Relaxed structures: Hg10SSeTe8

One point defect at a time was put into Hg10SSeTe8: Te vacancy (site 3 of 8); Hg vacancy (site 2 of 10); O interstitial. The perfect cell has 40 atoms. Its lattice was held, and the atoms relaxed.

Hg10SSeTe8 (P1), relaxed in r2SCAN:
40
Lattice="-0.5727 -4.5868 7.8991 0.5727 -4.5868 -7.8991 18.7212 2.2934 -0.0281" pbc="T T T"
Te 12.755 -2.294 -5.751
Hg 15.62 -2.294 -5.621
Te 4.985 -4.59 -4.938
Hg 7.804 -4.585 -4.729
Se 16.169 -4.587 -4.175
Hg 18.833 -4.584 -4.002
Te 8.767 -2.292 -3.372
Hg 11.612 -2.294 -3.175
Te 0.974 -4.584 -2.567
Hg 3.783 -4.59 -2.366
Te 12.461 -4.588 -1.754
Te 12.461 -0.001 -1.754
Hg 15.296 -4.586 -1.519
Hg 15.296 0.001 -1.519
Te 4.727 -6.883 -1.003
Te 4.727 -2.296 -1.003
Hg 7.556 -6.879 -0.822
Hg 7.556 -2.292 -0.822
S 15.904 -6.879 -0.232
S 15.904 -2.293 -0.232
Hg 18.469 -6.879 -0.039
Hg 18.469 -2.292 -0.039
Te 8.419 -4.586 0.592
Te 8.419 0.001 0.592
Hg 11.229 -4.588 0.804
Hg 11.229 -0.001 0.804
Te 0.693 -6.879 1.351
Te 0.693 -2.292 1.351
Hg 3.521 -6.883 1.555
Hg 3.521 -2.296 1.555
Te 12.183 -2.294 2.148
Hg 15.047 -2.294 2.278
Te 4.413 -4.59 2.961
Hg 7.232 -4.585 3.17
Se 15.596 -4.587 3.724
Hg 18.26 -4.584 3.897
Te 8.194 -2.292 4.527
Hg 11.039 -2.294 4.724
Te 0.402 -4.584 5.332
Hg 3.21 -4.59 5.533

Hg10SSeTe8 (P1), relaxed in PBEsol:
40
Lattice="-0.5691 -4.5429 7.8191 0.5691 -4.5429 -7.8191 18.5544 2.2714 -0.0312" pbc="T T T"
Te 12.64 -2.272 -5.692
Hg 15.477 -2.272 -5.568
Te 4.946 -4.546 -4.89
Hg 7.741 -4.541 -4.687
Se 16.02 -4.543 -4.135
Hg 18.664 -4.54 -3.964
Te 8.685 -2.27 -3.338
Hg 11.497 -2.272 -3.142
Te 0.971 -4.541 -2.541
Hg 3.756 -4.545 -2.346
Te 12.352 -4.544 -1.742
Te 12.352 -0.001 -1.742
Hg 15.166 -4.542 -1.504
Hg 15.166 0.001 -1.504
Te 4.685 -6.817 -0.992
Te 4.685 -2.274 -0.992
Hg 7.484 -6.813 -0.81
Hg 7.484 -2.27 -0.81
S 15.759 -6.814 -0.233
S 15.759 -2.271 -0.233
Hg 18.303 -6.813 -0.043
Hg 18.303 -2.27 -0.043
Te 8.349 -4.542 0.582
Te 8.349 0.001 0.582
Hg 11.136 -4.544 0.789
Hg 11.136 -0.001 0.789
Te 0.689 -6.813 1.337
Te 0.689 -2.27 1.337
Hg 3.487 -6.817 1.541
Hg 3.487 -2.274 1.541
Te 12.071 -2.272 2.127
Hg 14.908 -2.272 2.251
Te 4.377 -4.546 2.929
Hg 7.172 -4.541 3.132
Se 15.451 -4.543 3.684
Hg 18.095 -4.54 3.855
Te 8.116 -2.27 4.481
Hg 10.928 -2.272 4.677
Te 0.402 -4.541 5.278
Hg 3.186 -4.545 5.473

A neutral Te vacancy (site 3 of 8) in Hg10SSeTe8 (P1), 40-atom cell, relaxed in r2SCAN:
39
Lattice="-0.5727 -4.5868 7.8991 0.5727 -4.5868 -7.8991 18.7212 2.2934 -0.0281" pbc="T T T"
Te 12.788 -2.275 -5.74
Hg 15.621 -2.303 -5.627
Hg 4.681 -4.6 -4.965
Se 16.234 -4.583 -4.177
Te 8.744 -2.567 -3.529
Hg 11.547 -2.305 -3.18
Te 1.048 -4.585 -2.587
Hg 3.754 -4.594 -1.896
Te 12.509 -4.581 -1.75
Te 12.419 -0.001 -1.743
Hg 15.317 -4.583 -1.529
Hg 15.25 -0.006 -1.538
Te 4.974 -6.944 -1
Te 4.983 -2.243 -1.013
Hg 8.23 -7.084 -0.874
Hg 8.226 -2.071 -0.881
S 15.939 -6.892 -0.232
S 15.966 -2.282 -0.236
Hg 18.507 -2.277 -0.051
Te 8.428 -4.58 0.577
Hg 11.202 -4.578 0.791
Te 8.367 0.004 0.906
Hg 11.189 0.007 0.851
Hg 3.48 -6.47 1.319
Hg 3.52 -2.725 1.318
Te 0.717 -6.895 1.361
Te 0.755 -2.272 1.362
Te 12.225 -2.298 2.158
Hg 15.059 -2.29 2.272
Te 4.665 -4.605 3.04
Hg 7.927 -4.584 3.444
Se 15.636 -4.594 3.729
Hg 18.272 -4.55 3.927
Hg 18.297 -0.034 3.916
Te 8.179 -2.017 4.373
Hg 10.984 -2.275 4.721
Te 0.483 -4.587 5.341
Hg 3.271 -4.591 5.532
Hg 17.902 -2.301 7.807

A neutral Te vacancy (site 3 of 8) in Hg10SSeTe8 (P1), 40-atom cell, relaxed in PBEsol:
39
Lattice="-0.5691 -4.5429 7.8191 0.5691 -4.5429 -7.8191 18.5544 2.2714 -0.0312" pbc="T T T"
Te 12.679 -2.255 -5.684
Hg 15.484 -2.279 -5.571
Hg 4.261 -4.569 -4.935
Se 16.107 -4.54 -4.137
Te 8.674 -2.544 -3.503
Hg 11.438 -2.261 -3.146
Te 1.052 -4.543 -2.549
Hg 3.749 -4.56 -1.89
Te 12.401 -4.528 -1.745
Te 12.33 0.012 -1.735
Hg 15.185 -4.551 -1.523
Hg 15.14 0 -1.521
Te 4.972 -6.886 -0.985
Te 4.982 -2.234 -0.993
Hg 8.096 -6.997 -0.867
Hg 8.099 -2.064 -0.868
S 15.815 -6.824 -0.232
S 15.823 -2.261 -0.237
Hg 18.335 -2.26 -0.049
Te 8.373 -4.533 0.566
Hg 11.135 -4.529 0.78
Hg 11.091 0.015 0.81
Te 8.3 0.01 0.909
Te 0.732 -6.827 1.346
Hg 3.486 -6.436 1.323
Hg 3.511 -2.687 1.322
Te 0.762 -2.259 1.35
Te 12.115 -2.262 2.133
Hg 14.921 -2.267 2.252
Te 4.664 -4.567 3.017
Hg 7.787 -4.534 3.373
Se 15.512 -4.549 3.688
Hg 18.129 -4.511 3.884
Hg 18.155 -0.04 3.883
Te 8.107 -1.982 4.316
Hg 10.874 -2.251 4.672
Te 0.518 -4.55 5.292
Hg 3.284 -4.562 5.488
Hg 17.764 -2.28 7.728

A neutral Hg vacancy (site 2 of 10) in Hg10SSeTe8 (P1), 40-atom cell, relaxed in r2SCAN:
39
Lattice="-0.5727 -4.5868 7.8991 0.5727 -4.5868 -7.8991 18.7212 2.2934 -0.0281" pbc="T T T"
Te 12.99 -2.32 -5.705
Te 4.976 -4.654 -4.901
Hg 7.827 -4.614 -4.717
Se 16.042 -4.65 -4.161
Te 8.747 -2.296 -3.362
Hg 11.631 -2.235 -3.273
Te 0.907 -4.645 -2.565
Hg 3.702 -4.61 -2.341
Te 12.418 -4.563 -1.77
Te 12.559 -0.036 -1.743
Hg 15.397 -4.562 -1.539
Te 4.696 -6.914 -0.982
Te 4.732 -2.345 -0.962
Hg 7.529 -6.883 -0.815
Hg 7.604 -2.328 -0.774
S 15.868 -6.782 -0.187
S 15.817 -2.414 -0.171
Hg 18.301 -2.299 -0.059
Hg 18.404 -6.849 0.012
Te 8.467 -4.625 0.62
Te 8.441 0.002 0.602
Hg 11.303 0.126 0.788
Hg 11.349 -4.714 0.867
Te 0.706 -6.865 1.369
Te 0.604 -2.323 1.388
Hg 3.519 -6.948 1.604
Hg 3.407 -2.327 1.557
Te 12.123 -2.285 2.132
Hg 15.11 -2.33 2.319
Te 4.399 -4.61 2.967
Hg 7.228 -4.573 3.174
Se 15.526 -4.705 3.619
Hg 18.168 -4.618 3.879
Hg 18.054 -0.102 3.943
Te 8.207 -2.308 4.553
Hg 11.128 -2.359 4.778
Te 0.404 -4.645 5.365
Hg 3.21 -4.649 5.548
Hg 15.163 -3.628 5.824

A neutral Hg vacancy (site 2 of 10) in Hg10SSeTe8 (P1), 40-atom cell, relaxed in PBEsol:
39
Lattice="-0.5691 -4.5429 7.8191 0.5691 -4.5429 -7.8191 18.5544 2.2714 -0.0312" pbc="T T T"
Te 12.943 -2.249 -5.647
Te 4.946 -4.592 -4.861
Hg 7.771 -4.541 -4.686
Se 15.885 -4.608 -4.13
Te 8.712 -2.262 -3.33
Hg 11.57 -2.228 -3.243
Te 0.91 -4.595 -2.517
Hg 3.695 -4.563 -2.329
Te 12.327 -4.509 -1.747
Te 12.437 0.005 -1.741
Hg 15.271 -4.563 -1.522
Te 4.66 -6.846 -0.968
Te 4.701 -2.316 -0.952
Hg 7.471 -6.816 -0.789
Hg 7.542 -2.27 -0.777
S 15.7 -6.752 -0.19
S 15.676 -2.417 -0.171
Hg 18.214 -6.826 -0.055
Hg 18.152 -2.331 -0.022
Te 8.396 -4.56 0.606
Te 8.419 0.018 0.598
Hg 11.264 0.141 0.818
Hg 11.229 -4.652 0.852
Te 0.671 -6.861 1.374
Te 0.611 -2.315 1.357
Hg 3.46 -6.859 1.578
Hg 3.398 -2.297 1.553
Te 12.034 -2.254 2.111
Hg 14.983 -2.33 2.306
Te 4.365 -4.567 2.941
Hg 7.176 -4.535 3.138
Se 15.357 -4.693 3.564
Hg 17.969 -4.568 3.876
Hg 17.896 -0.041 3.869
Te 8.118 -2.271 4.503
Hg 10.976 -2.29 4.706
Te 0.391 -4.579 5.28
Hg 3.175 -4.598 5.495
Hg 14.834 -3.711 5.798

A neutral O interstitial in Hg10SSeTe8 (P1), 40-atom cell, relaxed in r2SCAN:
41
Lattice="-0.5727 -4.5868 7.8991 0.5727 -4.5868 -7.8991 18.7212 2.2934 -0.0281" pbc="T T T"
Te 12.737 -2.429 -5.745
Te 4.97 -4.59 -5.022
Hg 15.427 -2.104 -4.824
Se 16.246 -4.577 -4.579
Hg 7.755 -4.506 -4.56
Hg 18.79 -4.436 -3.829
Te 8.791 -2.261 -3.255
Hg 11.659 -2.554 -3.18
Te 1.021 -4.476 -2.502
Hg 15.05 -5.105 -2.362
Hg 3.873 -4.62 -2.447
Te 12.405 -0.098 -1.763
Te 12.454 -4.659 -1.517
Te 4.732 -2.27 -1.078
Hg 7.601 -6.971 -0.885
Te 4.748 -6.821 -0.923
Hg 15.051 0.208 -0.757
Hg 7.531 -2.239 -0.694
S 16.08 -6.634 -0.456
S 15.881 -2.232 -0.447
Hg 18.404 -2.079 0.008
Te 8.477 -4.624 0.525
Te 8.391 0.027 0.72
O 15.586 -5.922 0.827
Hg 11.175 -0.273 0.754
Te 0.629 -6.822 1.213
Hg 11.185 -4.542 1.301
Te 0.71 -2.19 1.435
Hg 3.539 -2.354 1.456
Hg 3.419 -6.816 1.634
Hg 15.301 -3.097 1.731
Te 12.333 -2.265 2.333
Te 4.459 -4.559 2.964
Hg 7.288 -4.691 3.068
Hg 18.233 -4.699 3.731
Se 15.571 -4.337 3.937
Te 8.166 -2.335 4.464
Hg 10.975 -2.276 4.869
Te 0.478 -4.587 5.109
Hg 3.267 -4.466 5.553
Hg -0.558 -4.634 7.679

A neutral O interstitial in Hg10SSeTe8 (P1), 40-atom cell, relaxed in PBEsol:
41
Lattice="-0.5691 -4.5429 7.8191 0.5691 -4.5429 -7.8191 18.5544 2.2714 -0.0312" pbc="T T T"
Te 12.586 -2.385 -5.64
Te 4.939 -4.545 -4.948
Hg 15.234 -2.079 -4.762
Hg 7.723 -4.507 -4.6
Se 16.079 -4.558 -4.49
Hg 18.662 -4.409 -3.922
Te 8.656 -2.251 -3.255
Hg 11.457 -2.362 -3.101
Te 0.979 -4.48 -2.479
Hg 3.786 -4.554 -2.413
Hg 15.006 -5.096 -2.217
Te 12.374 -0.043 -1.737
Te 12.361 -4.541 -1.586
Te 4.673 -6.778 -0.96
Te 4.672 -2.258 -1.04
Hg 15.114 0.1 -0.886
Hg 7.47 -6.846 -0.828
Hg 7.44 -2.226 -0.713
S 16.007 -6.633 -0.433
S 15.715 -2.285 -0.317
Hg 18.216 -2.201 0.011
Te 8.417 -4.555 0.515
Hg 11.119 -0.154 0.728
Te 8.336 0.031 0.657
O 15.554 -5.989 0.894
Hg 11.173 -4.541 1.053
Te 0.649 -6.822 1.243
Te 0.696 -2.223 1.332
Hg 3.485 -2.3 1.49
Hg 3.423 -6.778 1.578
Hg 14.882 -2.698 1.973
Te 12.08 -2.25 2.3
Te 4.448 -4.529 2.885
Hg 7.252 -4.598 3.04
Hg 18.031 -4.66 3.72
Se 15.426 -4.317 3.982
Te 8.08 -2.302 4.461
Hg 10.846 -2.242 4.876
Te 0.512 -4.551 4.988
Hg 3.278 -4.48 5.435
Hg -0.481 -4.579 7.538
